Crystal record: SrIrRh2Ga4 (R-3m)

The starting structure is a calculated one from the Alexandria database (agm004801525).

How was it computed?
r2SCAN: meta-GGA DFT (our DFT code), gave the structure
HSE06: hybrid DFT (our DFT code), at the r2SCAN geometry
PBEsol: plane-wave DFT (our DFT code), relaxed for itself
PET-MAD-S 1.6: machine-learned potential, relaxed for itself

Computing times, on virtual CPUs of a shared AMD EPYC server
Method | k-points | One run
r2SCAN (our DFT code) | 10×10×10 | 1.7 min on 1 CPU
r2SCAN (VASP) | 10×10×10 | not given
PBEsol (our DFT code) | 10×10×10 | 60 s on 1 CPU
r2SCAN+SOC (our DFT code) | 10×10×10 | 80 s on 4 CPUs
HSE06 (our DFT code) | 10×10×10 | 58 s on 16 CPUs
HISS (our DFT code) | 10×10×10 | 54 s on 16 CPUs
PET-MAD-S 1.6 | n/a | under 1 s on 1 CPU
One run is the wall time to compute the 8-atom cell from scratch, at fixed geometry with those k-points, plus any analysis of its bands, orbitals and charges, which differs between methods.

HSE06 tends to make a metal's bands too wide and its moments too large, so a GGA is often nearer to measurement. The density of states is a broadened average over interpolated bands, and can be 20% or more from the value at the Fermi level itself.

Where are the atoms?
The crystal is trigonal (R-3m). Its primitive cell in POSCAR format:
SrIrRh2Ga4
1.0
2.1042 3.6445 0
-2.1042 3.6445 0
0 -2.4297 9.3164
Ga Sr Rh Ir
4 1 2 1
Direct
0.1335 0.1335 0.4004
0.8665 0.8665 0.5996
0.4084 0.4084 0.2251
0.5916 0.5916 0.7749
0 0 0
0.2297 0.2297 0.6892
0.7703 0.7703 0.3108
0.5 0.5 0.5

What does the calculation predict?
Property | r2SCAN | HSE06 | PBEsol | PET-MAD-S 1.6
Formation energy (eV/atom) | −0.610 | n/a | −0.565 | −0.611
Volume per atom (Å³) | 17.86 | n/a | 17.51 | 17.74
Bulk modulus (GPa) | n/a | n/a | 99 | 101
Density of states at E_F (states/eV per atom) | 0.40 | 0.32 | 0.40 | n/a
Shear modulus (GPa) | n/a | n/a | 55 | 48
Debye temperature from elasticity (K) | n/a | n/a | 313 | 295
Highest phonon at Γ (cm⁻¹) | n/a | n/a | 226 | 219

It has no band gap in r2SCAN. It has none in HSE06 or HISS either.

What is known of its stability?
At 0 K, PBEsol finds no imaginary vibration at the zone centre.